Relaxed structures: Ca2CuGe2

Films of Ca2CuGe2 with (010) faces were cut to different thicknesses. Each has the bulk's composition, and bare surfaces. Indices refer to the conventional cell of the ordered crystal (C2/m). The in-plane lattice was held at the bulk's, and all atoms relaxed.

Ca2CuGe2 (C2/m), relaxed in r2SCAN:
{"group": "C2/m", "cell": {"a": 10.567, "b": 4.342, "c": 10.565, "beta": 118.88}, "sites": [["Ca", "4i", 0.0168, 0, 0.3329], ["Ca", "4i", 0.1901, 0, 0.1084], ["Cu", "4i", 0.2284, 0.5, 0.3517], ["Ge", "4i", 0.0109, 0.5, 0.8839], ["Ge", "4i", 0.1408, 0.5, 0.561]]}

The (010) surface of Ca2CuGe2 (C2/m), 4.3 Å film, relaxed in PBEsol:
20
Lattice="10.4347 0.0073 0 -5.0319 9.1805 0 0 0 15.1575" pbc="T T F"
Ca 4.397 4.401 6.241
Ca 1.006 4.786 6.241
Ge 4.887 1.202 6.32
Ca 7.692 2.305 6.339
Ca -2.289 6.883 6.339
Ge 0.516 7.985 6.32
Cu 2.607 1.979 6.917
Cu 2.796 7.208 6.917
Ge 9.224 0.039 7.252
Ge -3.821 9.149 7.252
Ge -1.305 4.559 7.906
Ge 6.708 4.629 7.906
Cu 5.312 2.618 8.24
Cu 0.091 6.57 8.24
Ca 0.227 2.293 8.819
Ge 3.031 3.395 8.837
Ge 2.371 5.793 8.837
Ca 5.176 6.895 8.819
Ca 3.522 0.196 8.916
Ca 1.881 8.991 8.916

The (010) surface of Ca2CuGe2 (C2/m), 6.5 Å film, relaxed in PBEsol:
30
Lattice="10.4347 0.0073 0 -5.0319 9.1805 0 0 0 17.3149" pbc="T T F"
Ge 5.031 1.269 6.424
Ge 0.372 7.919 6.424
Ge 9.233 0.071 6.478
Ca 7.728 2.67 6.485
Ca 4.527 4.358 6.515
Ca 0.876 4.829 6.515
Ca -2.326 6.518 6.485
Ge -3.83 9.116 6.478
Cu 2.642 1.904 6.686
Cu 2.761 7.284 6.686
Ca 3.41 0.022 8.657
Ca 0.151 1.768 8.657
Cu 5.353 2.464 8.657
Ge 2.759 3.294 8.657
Ge -1.228 4.506 8.657
Ge 6.63 4.682 8.657
Ge 2.644 5.894 8.657
Cu 0.05 6.724 8.657
Ca 5.252 7.42 8.657
Ca 1.993 9.166 8.657
Cu 2.642 1.904 10.629
Cu 2.761 7.284 10.629
Ge 9.233 0.071 10.837
Ca 7.728 2.67 10.83
Ca 4.527 4.358 10.8
Ca 0.876 4.829 10.8
Ca -2.326 6.518 10.83
Ge -3.83 9.116 10.837
Ge 5.031 1.269 10.891
Ge 0.372 7.919 10.891

The (010) surface of Ca2CuGe2 (C2/m), 6.5 Å film, relaxed in r2SCAN:
30
Lattice="10.5626 -0.0016 0 -5.1014 9.2535 0 0 0 17.3149" pbc="T T F"
Ge 5.094 1.25 6.419
Ge 0.368 8.002 6.419
Ge 9.364 0.074 6.473
Ca 7.826 2.67 6.451
Ca 4.592 4.334 6.536
Ca 0.869 4.918 6.536
Ca -2.364 6.582 6.451
Ge -3.903 9.178 6.473
Cu 2.67 1.896 6.699
Cu 2.791 7.356 6.699
Ca 3.445 0.029 8.657
Ca 0.144 1.786 8.657
Cu 5.468 2.449 8.657
Ge 2.744 3.335 8.657
Ge -1.267 4.535 8.657
Ge 6.728 4.717 8.657
Ge 2.717 5.917 8.657
Cu -0.007 6.803 8.657
Ca 5.318 7.466 8.657
Ca 2.016 9.223 8.657
Cu 2.67 1.896 10.615
Cu 2.791 7.356 10.615
Ge 9.364 0.074 10.842
Ca 4.592 4.334 10.779
Ca 0.869 4.918 10.779
Ge -3.903 9.178 10.842
Ge 5.094 1.25 10.896
Ca 7.826 2.67 10.864
Ca -2.364 6.582 10.864
Ge 0.368 8.002 10.896

The (010) surface of Ca2CuGe2 (C2/m), 8.6 Å film, relaxed in PBEsol:
40
Lattice="10.4347 0.0073 0 -5.0319 9.1805 0 0 0 19.4724" pbc="T T F"
Ge 4.981 1.27 6.438
Ge 0.422 7.918 6.438
Ca 7.682 2.627 6.478
Ca 4.48 4.348 6.517
Ca 0.923 4.84 6.517
Ca -2.279 6.561 6.478
Ge 9.237 0.095 6.635
Ge -3.834 9.093 6.635
Cu 2.611 1.89 6.717
Cu 2.792 7.298 6.717
Ge -1.225 4.488 8.451
Ge 6.628 4.7 8.451
Cu 5.338 2.479 8.631
Ge 2.783 3.276 8.644
Ge 2.62 5.912 8.644
Cu 0.064 6.709 8.631
Ca 3.414 0.07 8.748
Ca 1.989 9.118 8.748
Ca 0.177 1.763 8.776
Ca 5.226 7.424 8.776
Ca 7.742 2.834 10.696
Ca 4.505 4.527 10.724
Ca 0.898 4.66 10.724
Ca -2.339 6.354 10.696
Ge 5.136 1.322 10.828
Cu 2.58 2.119 10.841
Cu 2.822 7.069 10.841
Ge 0.267 7.866 10.828
Ge 9.144 0.109 11.021
Ge -3.741 9.078 11.021
Cu 5.308 2.707 12.756
Ge -1.318 4.503 12.837
Ge 6.721 4.685 12.837
Cu 0.095 6.48 12.756
Ca 3.439 0.25 12.955
Ca 0.237 1.971 12.995
Ge 2.938 3.328 13.034
Ge 2.465 5.86 13.034
Ca 5.166 7.217 12.995
Ca 1.964 8.938 12.955

The (010) surface of Ca2CuGe2 (C2/m), 8.6 Å film, relaxed in r2SCAN:
40
Lattice="10.5626 -0.0016 0 -5.1014 9.2535 0 0 0 19.4724" pbc="T T F"
Ge 5.041 1.262 6.416
Ge 0.42 7.99 6.416
Ca 7.764 2.612 6.465
Ca 4.541 4.329 6.513
Ca 0.92 4.923 6.513
Ca -2.303 6.64 6.465
Ge 9.369 0.095 6.638
Ge -3.908 9.157 6.638
Cu 2.648 1.877 6.709
Cu 2.813 7.375 6.709
Ge -1.261 4.518 8.429
Ge 6.722 4.734 8.429
Cu 5.423 2.467 8.63
Ge 2.782 3.312 8.618
Ge 2.679 5.94 8.618
Cu 0.038 6.785 8.63
Ca 3.459 0.099 8.758
Ca 0.177 1.783 8.777
Ca 5.284 7.469 8.777
Ca 2.002 9.153 8.758
Ca 7.835 2.842 10.696
Ca 4.553 4.526 10.714
Ca 0.908 4.726 10.714
Ca -2.373 6.41 10.696
Cu 2.589 2.158 10.843
Cu 2.873 7.094 10.843
Ge 5.23 1.313 10.854
Ge 0.232 7.939 10.854
Ge 9.273 0.107 11.044
Ge -3.811 9.145 11.044
Cu 5.364 2.748 12.763
Ge -1.357 4.53 12.834
Ge 6.819 4.722 12.834
Cu 0.098 6.504 12.763
Ca 3.471 0.296 12.959
Ca 0.247 2.013 13.007
Ca 5.214 7.238 13.007
Ca 1.99 8.956 12.959
Ge 2.971 3.363 13.056
Ge 2.49 5.889 13.056
